Relaxed structures: Cs2TeBr6

One point defect at a time was put into Cs2TeBr6: Br vacancy; Te vacancy; Cs vacancy. The perfect cell has 36 atoms. Its lattice was held, and the atoms relaxed.

Cs2TeBr6 (Fm-3m), relaxed in r2SCAN+D4:
{"group": "Fm-3m", "cell": {"a": 10.97}, "sites": [["Br", "24e", 0, 0, 0.248], ["Cs", "8c", 0.25, 0.25, 0.25], ["Te", "4a", 0, 0, 0]]}

A neutral Br vacancy in Cs2TeBr6 (Fm-3m), 36-atom cell, spin-polarized, relaxed in r2SCAN:
{"group": "P4mm", "cell": {"a": 11.068, "c": 11.068}, "sites": [["Br", "1a", 0, 0, 0.2544], ["Br", "1b", 0.5, 0.5, 0.2491], ["Br", "1b", 0.5, 0.5, 0.7567], ["Br", "2c", 0, 0.5, 0.2565], ["Br", "2c", 0, 0.5, 0.7484], ["Br", "4e", 0, 0.2456, 0.9851], ["Br", "4e", 0, 0.2534, 0.5067], ["Br", "4f", 0.246, 0.5, 0.5008], ["Br", "4f", 0.254, 0.5, 0.0044], ["Cs", "4d", 0.2428, 0.2428, 0.2482], ["Cs", "4d", 0.2577, 0.2577, 0.751], ["Te", "1a", 0, 0, 0.9818], ["Te", "1b", 0.5, 0.5, 0.0062], ["Te", "2c", 0, 0.5, 0.5034]]}

A neutral Br vacancy in Cs2TeBr6 (Fm-3m), 36-atom cell, spin-polarized, relaxed in PBEsol:
{"group": "P4mm", "cell": {"a": 10.874, "c": 10.874}, "sites": [["Br", "1a", 0, 0, 0.2584], ["Br", "1b", 0.5, 0.5, 0.2522], ["Br", "1b", 0.5, 0.5, 0.7539], ["Br", "2c", 0, 0.5, 0.2535], ["Br", "2c", 0, 0.5, 0.7514], ["Br", "4e", 0, 0.2486, 0.9852], ["Br", "4e", 0, 0.2503, 0.5059], ["Br", "4f", 0.249, 0.5, 0.5007], ["Br", "4f", 0.251, 0.5, 0.0039], ["Cs", "4d", 0.243, 0.243, 0.2483], ["Cs", "4d", 0.2577, 0.2577, 0.7505], ["Te", "1a", 0, 0, 0.984], ["Te", "1b", 0.5, 0.5, 0.006], ["Te", "2c", 0, 0.5, 0.5033]]}

A neutral Br vacancy in Cs2TeBr6 (Fm-3m), 36-atom cell, spin-polarized, relaxed in r2SCAN+D4:
{"group": "P4mm", "cell": {"a": 10.97, "c": 10.97}, "sites": [["Br", "1a", 0, 0, 0.2553], ["Br", "1b", 0.5, 0.5, 0.2509], ["Br", "1b", 0.5, 0.5, 0.7547], ["Br", "2c", 0, 0.5, 0.2544], ["Br", "2c", 0, 0.5, 0.7501], ["Br", "4e", 0, 0.2475, 0.9857], ["Br", "4e", 0, 0.2514, 0.5072], ["Br", "4f", 0.2479, 0.5, 0.5004], ["Br", "4f", 0.2521, 0.5, 0.0042], ["Cs", "4d", 0.2433, 0.2433, 0.2482], ["Cs", "4d", 0.257, 0.257, 0.7508], ["Te", "1a", 0, 0, 0.9811], ["Te", "1b", 0.5, 0.5, 0.0059], ["Te", "2c", 0, 0.5, 0.5033]]}

A neutral Te vacancy in Cs2TeBr6 (Fm-3m), 36-atom cell, relaxed in r2SCAN:
35
Lattice="0 0 -11.068 -7.8263 -7.8263 0 -7.8263 7.8263 0" pbc="T T T"
Br -10.014 -5.469 -11.058
Br -9.387 -2.029 -11.058
Br -2.337 -1.886 -11.058
Br -5.684 -1.445 -11.058
Br -14.893 0.148 -11.058
Te -7.906 0.144 -11.058
Br -10.2 1.582 -11.058
Br -6.211 2.587 -11.058
Br -8.22 4.511 -11.058
Br -15.124 0.057 -8.501
Cs -7.761 -4.049 -8.432
Cs -3.588 0.295 -8.378
Br -7.799 0.125 -8.345
Br -3.887 -3.859 -8.243
Br -11.618 -3.77 -8.237
Cs -11.56 0.02 -8.125
Cs -7.683 3.929 -7.755
Br -9.61 -5.716 -5.524
Br -5.79 -5.749 -5.524
Te -11.551 -3.805 -5.524
Te -3.93 -3.815 -5.524
Br -13.479 -1.854 -5.524
Br -9.621 -1.934 -5.524
Br -5.816 -1.942 -5.524
Br -1.98 -1.832 -5.524
Br -9.803 2.01 -5.524
Br -5.577 1.969 -5.524
Cs -7.683 3.929 -3.293
Cs -11.56 0.02 -2.923
Br -3.887 -3.859 -2.806
Br -11.618 -3.77 -2.811
Br -7.799 0.125 -2.703
Cs -3.588 0.295 -2.67
Cs -7.761 -4.049 -2.616
Br -15.124 0.057 -2.547

A neutral Te vacancy in Cs2TeBr6 (Fm-3m), 36-atom cell, relaxed in PBEsol:
35
Lattice="0 0 -10.8736 -7.6888 -7.6888 0 -7.6888 7.6888 0" pbc="T T T"
Br -9.839 -5.251 -10.864
Br -9.149 -2.087 -10.864
Br -2.436 -1.891 -10.864
Br -5.504 -1.349 -10.864
Br -14.717 0.15 -10.864
Te -7.769 0.15 -10.864
Br -10.087 1.526 -10.864
Br -6.093 2.615 -10.864
Br -8.123 4.422 -10.864
Br -14.903 0.073 -8.323
Cs -7.592 -3.95 -8.223
Br -7.666 0.127 -8.166
Cs -3.466 0.307 -8.227
Br -11.405 -3.713 -8.126
Br -11.493 3.872 -8.127
Cs -11.372 0.008 -7.97
Cs -7.533 3.843 -7.624
Br -9.406 -5.633 -5.427
Te -3.848 -3.767 -5.427
Te -11.351 -3.741 -5.427
Br -9.432 -1.869 -5.427
Br -5.737 -1.9 -5.427
Br -13.277 -1.808 -5.427
Br -1.918 -1.8 -5.427
Br -9.604 1.945 -5.427
Br -5.48 1.896 -5.427
Br -13.39 1.986 -5.427
Cs -7.533 3.843 -3.23
Cs -11.372 0.008 -2.884
Br -11.405 -3.713 -2.728
Br -7.666 0.127 -2.689
Br -11.493 3.872 -2.727
Cs -7.592 -3.95 -2.632
Cs -3.466 0.307 -2.627
Br -14.903 0.073 -2.531

A neutral Te vacancy in Cs2TeBr6 (Fm-3m), 36-atom cell, relaxed in r2SCAN+D4:
35
Lattice="0 0 -10.9701 -7.757 -7.757 0 -7.757 7.757 0" pbc="T T T"
Br -9.949 -5.47 -10.96
Br -9.374 -1.989 -10.96
Br -2.249 -1.84 -10.96
Br -5.649 -1.508 -10.96
Te -7.827 0.144 -10.96
Br -14.729 0.179 -10.96
Br -10.084 1.633 -10.96
Br -6.089 2.527 -10.96
Br -8.065 4.493 -10.96
Cs -7.699 -4.006 -8.377
Br -14.994 0.066 -8.408
Br -7.712 0.118 -8.25
Cs -3.598 0.266 -8.289
Br -3.851 -3.82 -8.193
Br -11.532 -3.737 -8.186
Cs -11.458 0.016 -8.083
Cs -7.629 3.895 -7.678
Br -9.52 -5.682 -5.475
Br -5.757 -5.699 -5.475
Te -11.455 -3.771 -5.475
Te -3.899 -3.778 -5.475
Br -9.522 -1.91 -5.475
Br -5.778 -1.903 -5.475
Br -13.372 -1.812 -5.475
Br -1.95 -1.79 -5.475
Br -5.549 1.932 -5.475
Br -9.72 1.967 -5.475
Cs -7.629 3.895 -3.272
Cs -11.458 0.016 -2.867
Br -3.851 -3.82 -2.758
Br -11.532 -3.737 -2.765
Br -7.712 0.118 -2.7
Cs -3.598 0.266 -2.662
Cs -7.699 -4.006 -2.573
Br -14.994 0.066 -2.542

A neutral Cs vacancy in Cs2TeBr6 (Fm-3m), 36-atom cell, spin-polarized, relaxed in r2SCAN:
{"group": "P-43m", "cell": {"a": 11.068}, "sites": [["Br", "12i", 0.0035, 0.2491, 0.2491], ["Br", "12i", 0.2474, 0.2474, 0.4926], ["Cs", "1a", 0, 0, 0], ["Cs", "3c", 0, 0.5, 0.5], ["Cs", "3d", 0, 0, 0.5], ["Te", "4e", 0.2507, 0.2507, 0.2507]]}

A neutral Cs vacancy in Cs2TeBr6 (Fm-3m), 36-atom cell, spin-polarized, relaxed in PBEsol:
{"group": "P-43m", "cell": {"a": 10.874}, "sites": [["Br", "12i", 0.001, 0.2492, 0.2492], ["Br", "12i", 0.2471, 0.2471, 0.4962], ["Cs", "1a", 0, 0, 0], ["Cs", "3c", 0, 0.5, 0.5], ["Cs", "3d", 0, 0, 0.5], ["Te", "4e", 0.2509, 0.2509, 0.2509]]}

A neutral Cs vacancy in Cs2TeBr6 (Fm-3m), 36-atom cell, spin-polarized, relaxed in r2SCAN+D4:
{"group": "P-43m", "cell": {"a": 10.97}, "sites": [["Br", "12i", 0.0023, 0.2497, 0.2497], ["Br", "12i", 0.2484, 0.2484, 0.4953], ["Cs", "1a", 0, 0, 0], ["Cs", "3c", 0, 0.5, 0.5], ["Cs", "3d", 0, 0, 0.5], ["Te", "4e", 0.2515, 0.2515, 0.2515]]}
